Crystal record: Tb3MnNiB6 (P63/m)

The starting structure is that of Gd3Mn2C6 (P63/m), with Gd replaced by Tb, the Mn on one of its sites replaced by Ni, and C replaced by B.

Method
VASP relaxed the atoms and the lattice in PBE, with PBE PAW potentials (B, Mn_pv, Ni_pv, Tb_3), a 520 eV cutoff, Gaussian smearing of 0.1 eV and 4×4×5 k-points along the computed cell's own vectors. The spins are collinear and spin–orbit coupling is left out, so no moment has an orbital part. An atom's moment is the part within a sphere round it, so the atoms' moments needn't add up to the cell's. In a test, such moments on V to Ni lay typically 0.2 to 0.4 μB from measured ordered moments. In a test, a search of spin orders like the one below ended with antiparallel spins for three in four known antiferromagnets, and with parallel ones for seven in eight ferromagnets.

Computing times, on virtual CPUs of a shared Intel Xeon server
Method | k-points | Work | Runs | Total CPU time
PBE (VASP) | 4×4×5 | 1 cell of 22 atoms, relaxed | 3 | 67 min
A total includes any relaxation, mostly from another method's geometry, and further runs for band edges, spin states, other properties or references, whose cells and meshes can differ.

The 4f electrons of Tb are frozen in the core, as in Tb³⁺, so no computed moment includes theirs. By Hund's rules the free ion has 9 μB, from spin and orbit together, and a crystal's field can lower that. The PBE formation energy is against the pure elements, each relaxed by the same method, and has no fitted corrections. In a test on known compounds, such values lay typically 0.05 eV per atom from measured enthalpies, and over 0.18 in one case of ten. It doesn't show whether the crystal is stable against other compounds.

Structure
The crystal is hexagonal, P63/m (No. 176), with a = 8.483 Å, c = 5.017 Å. These and the sites are of the conventional cell, and the computed one has 22 atoms.

Element | Site | Position | Spin moment in PBE, without the 4f electrons of Tb (μB)
B | 6h | 0.0394, 0.2155, 1/4 | −0.04
B | 6h | 0.1270, 0.4317, 1/4 | 0.01
Mn | 2b | 0, 0, 0 | 1.20
Ni | 2c | 1/3, 2/3, 1/4 | 0.06
Tb | 6h | 0.3783, 0.3201, 1/4 | −0.02

Results
Property | Method and value
Net spin moment of the 22-atom cell, without the 4f electrons of Tb | PBE gives 2.26 μB
Formation energy | PBE gives −0.271 eV/atom
Volume | PBE gives 14.21 Å³ per atom

In PBE the state given has parallel spins, and no gap or one of under 0.1 eV. Its spins started with sizes of 4 μB on Mn and 1.5 μB on Ni. The crystal was first relaxed from a start with parallel spins, and one other pattern of signs was then tried at that geometry. The first state is the one given. The other had antiparallel spins that cancel, and lay 123 meV per atom of Mn above it. An order that wasn't tried may lie lower. The relaxation kept the symmetry of the atoms and their starting spins. Any distortions of under 0.02 Å were then averaged out.